Crystal record: Ir3PdGeSi3 (Pm)

This crystal was derived from Pt3PdGeSi3 (Pm; itself made from PtSi by substitution) by replacing Pt by Ir.

How was it computed?
We optimised the atoms and lattice with plane-wave LDA in VASP, keeping the symmetry. For comparison we relaxed it with the machine-learned potential PET-OMat-S.

Computing times, on virtual CPUs of a shared server
Method | k-points | One run
LDA (VASP) | 7×10×6 | 3.1 min on 4 CPUs
r2SCAN (VASP) | 7×10×6 | 12 min on 6 CPUs
PET-OMat-S | n/a | under 1 s on 1 CPU
One run is the wall time to compute the 8-atom cell from scratch, at fixed geometry with those k-points, plus any analysis of its bands, orbitals and charges, which differs between methods.

The density of states is a broadened average over interpolated bands, and can be 20% or more from the value at the Fermi level itself.

What does the calculation predict?
Property | Method and value
Formation energy (eV/atom) | LDA gives −0.651, PET-OMat-S gives −0.590
Volume per atom (Å³) | LDA gives 14.41, PET-OMat-S gives 15.07
Bulk modulus (GPa) | PET-OMat-S gives 183
Density of states at E_F (states/eV per atom) | LDA gives 0.24

It has no band gap in LDA, and the states at the Fermi level are mainly Ir d.

What is known of its stability?
At 0 K, PET-OMat-S finds it unstable, with imaginary vibration in a supercell of 64 atoms (down to 39i cm⁻¹).

Where are the atoms?
data_Ir3PdGeSi3
_symmetry_space_group_name_H-M 'Pm'
_symmetry_Int_Tables_number 6
_cell_length_a 5.476
_cell_length_b 3.418
_cell_length_c 6.159
_cell_angle_alpha 90
_cell_angle_beta 90.35
_cell_angle_gamma 90
loop_
_atom_site_label
_atom_site_fract_x
_atom_site_fract_y
_atom_site_fract_z
Si1 0.6805 0 0.9253
Si2 0.1908 0 0.5781
Si3 0.8073 0.5 0.4285
Ge1 0.3223 0.5 0.0713
Pd1 0.9994 0 0.2008
Ir1 0.5072 0 0.3079
Ir2 0.4981 0.5 0.7003
Ir3 0.9943 0.5 0.788